Relaxed structures: GaBSb2

The amount of Ge in GaBSb2 was varied, by putting it in place of one Sb atom (next to 1 B and 3 Ga) in cells of 28, 16 and 8 atoms. In each cell the atoms and the lattice relaxed.

Ge substituting for Sb (next to 1 B and 3 Ga) in GaBSb2 (R3m), 7.14% Ge, relaxed in r2SCAN (VASP):
{"group": "R3", "cell": {"a": 10.512, "c": 20.027}, "sites": [["B", "3a", 0, 0, 0.5778], ["B", "9b", 0.0474, 0.2384, 0.2391], ["B", "9b", 0.1432, 0.7138, 0.5729], ["Ga", "3a", 0, 0, 0.0741], ["Ga", "9b", 0.0435, 0.2183, 0.7373], ["Ga", "9b", 0.143, 0.7146, 0.0739], ["Ge", "3a", 0, 0, 0.682], ["Sb", "3a", 0, 0, 0.2046], ["Sb", "9b", 0.0472, 0.2368, 0.8692], ["Sb", "9b", 0.0482, 0.2416, 0.3531], ["Sb", "9b", 0.1437, 0.7137, 0.2051], ["Sb", "9b", 0.1442, 0.7185, 0.6867]]}

Ge substituting for Sb (next to 1 B and 3 Ga) in GaBSb2 (R3m), 7.14% Ge, relaxed in PBE (VASP):
{"group": "R3", "cell": {"a": 10.585, "c": 20.232}, "sites": [["B", "3a", 0, 0, 0.4228], ["B", "9b", 0.0473, 0.8098, 0.0937], ["B", "9b", 0.1424, 0.4283, 0.4275], ["Ga", "3a", 0, 0, 0.9259], ["Ga", "9b", 0.0484, 0.8094, 0.5928], ["Ga", "9b", 0.1587, 0.4495, 0.9289], ["Ge", "3a", 0, 0, 0.3192], ["Sb", "3a", 0, 0, 0.795], ["Sb", "9b", 0.0471, 0.8102, 0.4612], ["Sb", "9b", 0.053, 0.8114, 0.9805], ["Sb", "9b", 0.14, 0.425, 0.3142], ["Sb", "9b", 0.1437, 0.4298, 0.7968]]}

Ge substituting for Sb (next to 1 B and 3 Ga) in GaBSb2 (R3m), 12.5% Ge, relaxed in r2SCAN (VASP) (doubtful):
{"group": "R3m", "cell": {"a": 7.892, "c": 19.976}, "sites": [["B", "3a", 0, 0, 0.004], ["B", "9b", 0.0012, 0.5006, 0.002], ["Ga", "3a", 0, 0, 0.5018], ["Ga", "9b", 0.1801, 0.3602, 0.8338], ["Ge", "3a", 0, 0, 0.1087], ["Sb", "3a", 0, 0, 0.6329], ["Sb", "9b", 0.1669, 0.3338, 0.9659], ["Sb", "9b", 0.1696, 0.3391, 0.4491]]}

Ge substituting for Sb (next to 1 B and 3 Ga) in GaBSb2 (R3m), 12.5% Ge, relaxed in PBE (VASP):
{"group": "R3m", "cell": {"a": 7.942, "c": 20.198}, "sites": [["B", "3a", 0, 0, 0.9965], ["B", "9b", 0.1671, 0.3341, 0.3311], ["Ga", "3a", 0, 0, 0.4984], ["Ga", "9b", 0.0285, 0.5143, 0.4991], ["Ge", "3a", 0, 0, 0.8926], ["Sb", "3a", 0, 0, 0.3669], ["Sb", "9b", 0.0009, 0.5004, 0.3669], ["Sb", "9b", 0.007, 0.5035, 0.8848]]}

Ge substituting for Sb (next to 1 B and 3 Ga) in GaBSb2 (R3m), 25% Ge, relaxed in r2SCAN (VASP):
8
Lattice="1.9417 3.3631 0 -1.9417 3.3631 0 0 2.242 13.3222" pbc="T T T"
B 0 6.726 0.028
Sb 0 2.242 0.778
Ga 0 2.242 3.434
Ge 0 4.484 4.421
B 0 4.484 6.491
Sb 0 6.726 7.224
Ga 0 6.726 9.851
Sb 0 2.242 11.07

Ge substituting for Sb (next to 1 B and 3 Ga) in GaBSb2 (R3m), 25% Ge, relaxed in PBE (VASP):
8
Lattice="1.9534 3.3834 0 -1.9534 3.3834 0 0 2.2556 13.4868" pbc="T T T"
B 0 6.767 0.029
Sb 0 2.256 0.778
Ga 0 2.256 3.468
Ge 0 4.511 4.49
B 0 4.511 6.573
Sb 0 6.767 7.302
Ga 0 6.767 9.967
Sb 0 2.256 11.226
